In4SnGeS2 (I-4)

In4SnGeS2 was built from In2SnS (I-42d) by replacing 50% of the Sn by Ge in an ordered pattern.

We optimised the atoms and lattice with plane-wave r2SCAN in our DFT code, keeping the symmetry. For comparison we relaxed it with the hybrid HSE06 (our DFT code), PBEsol (our DFT code) and the machine-learned potential PET-OMAD-S+D3(BJ).

Computing times, on virtual CPUs of a shared AMD EPYC server
Method | k-points | One run
r2SCAN (our DFT code) | 6×6×6 | 98 s on 1 CPU
PBEsol (our DFT code) | 6×6×6 | 54 s on 1 CPU
OFR2 (VASP) | 6×6×6 | not given
TPSS (VASP) | 6×6×6 | not given
HSE06 (our DFT code) | 3×3×3 | 63 s on 1 CPU
HISS (our DFT code) | 3×3×3 | 72 s on 1 CPU
PET-OMAD-S+D3(BJ) | n/a | under 1 s on 1 CPU
One run is the wall time to compute the 8-atom cell from scratch, at fixed geometry with those k-points, plus any analysis of its bands, orbitals and charges, which differs between methods. Semilocal runs correct the energies, forces and stresses of HSE06 (our DFT code) and HISS (our DFT code) for a coarse k-mesh, and a single run's time leaves them out.

The formation energy's elemental references include the S8 molecule. The HSE06 k-mesh is coarse, which can put its gap about 0.1 eV off.

The crystal is tetragonal (I-4). Its primitive cell in POSCAR format:
In4SnGeS2
1.0
0 6.2851 -4.3272
0 6.2851 4.3272
4.3272 -6.2851 0
S In Ge Sn
2 4 1 1
Direct
0.25 0.75 0.5
0.5 0.5 0
0.6171 0.6101 0.4852
0.3899 0.8752 0.007
0.1248 0.1318 0.5148
0.8682 0.3829 0.993
0.75 0.25 0.5
0 0 0

Band gap (eV): r2SCAN gives 0.12, HSE06 gives 0.36, PBEsol gives 0.00
Formation energy (eV/atom): r2SCAN gives −0.327, HSE06 gives −0.265, PBEsol gives −0.194, PET-OMAD-S+D3(BJ) gives −0.197
Volume per atom (Å³): r2SCAN gives 29.42, HSE06 gives 29.45, PBEsol gives 28.98, PET-OMAD-S+D3(BJ) gives 28.09
Bulk modulus (GPa): PBEsol gives 46, PET-OMAD-S+D3(BJ) gives 49
Harmonic-mean electron mass (m_e): HSE06 gives 0.036
Harmonic-mean hole mass (m_e): HSE06 gives 0.84

The r2SCAN gap is so narrow that the bands may be crossed or inverted. The hybrid HISS in our DFT code disagrees on the band gap, giving 0.75 eV.

At 0 K, r2SCAN finds no imaginary vibration at the zone centre. Its r2SCAN energy of mixing from In2SnS and In2GeS in the I-42d structure is +7 meV/atom.